SrNiSnGe2 (I4mm)

The starting structure is a calculated one from the Open Quantum Materials Database.

Method
r2SCAN: meta-GGA DFT (our DFT code), gave the structure
HSE06: hybrid DFT (our DFT code), relaxed for itself

Computing times, on virtual CPUs of a shared AMD EPYC server
Method | k-points | One run
r2SCAN (our DFT code) | 9×9×9 | 67 s on 1 CPU
r2SCAN+rVV10 (our DFT code) | 9×9×9 | 43 s on 1 CPU
HSE06 (our DFT code) | 7×7×7 | 58 s on 4 CPUs
PBEsol+DMFT (w2dynamics) | 10×10×10 | not given
One run is the wall time to compute the 5-atom cell from scratch, at fixed geometry with those k-points, plus any analysis of its bands, orbitals and charges, which differs between methods. DMFT's k-points and times are for primitive cells, which can have fewer atoms, and one run covers its bands and all the iterations of its loop.

The properties listed below are for a state with no moment on Ni. The plasma energy is the unscreened one, from the bands' slopes on the Fermi surface, which was sampled on a fine grid of its own, and not on the k-mesh. It is not the plasmon's energy, which is shifted by transitions between bands. Among metals that have been measured, Drude fits to optical data mostly come within 10% of such values for simple and noble metals. They are up to about 40% lower for transition metals and their compounds, and lower still for strongly correlated ones. The mean over directions is a root mean square. The resistivity is only the part that phonons cause in a perfect, ordered crystal, by the Boltzmann equation with harmonic phonons and no thermal expansion. In tests, half of 74 compounds measured 1.1 to 2 times r2SCAN's value, or 1.2 to 2.1 times PBEsol's, in part from their defects. A quarter measured more, carbides often several times as much, and a few about a third less than was computed. The mean over directions is the inverse of the mean conductivity, and is near a polycrystal's value. HSE06 tends to make a metal's bands too wide and its moments too large, so a GGA is often nearer to measurement.

Properties
Method | Formation energy (eV/atom) | Volume per atom (Å³) | Resistivity from phonons at 300 K (mean over directions), in μΩ cm | Drude plasma energy (mean over directions), in eV
r2SCAN | −0.416 | 20.91 | 18.3 | 5.12
HSE06 | −0.407 | 20.82 | n/a | n/a

It has no band gap in r2SCAN. It has none in HSE06 either. Local-orbital BLYP in the program SIESTA disagrees on the volume per atom, giving 23.16 Å³. Dynamical mean-field theory (PBEsol+DMFT in w2dynamics; U = 8.5 eV and J = 0.93 eV on Ni d) describes the paramagnet at 600 K. Such results depend on U and J. The paramagnet is a Fermi liquid. It has a mass enhancement of 1.1 and no large unscreened d moment.

Stability
At 0 K, r2SCAN finds no imaginary vibration in a supercell of 135 atoms.

Structure
The crystal is tetragonal (I4mm). Its primitive cell in extended XYZ format, in Å:
5
Lattice="0 -4.523 0 -4.523 0 0 2.2615 -2.2615 -5.1116" pbc="T T T"
Ni -2.261 -2.261 -1.603
Ge -2.261 -4.523 -2.463
Ge 0 -2.261 -2.463
Sr -2.261 -2.261 -5.097
Sn 0 -4.523 -4.178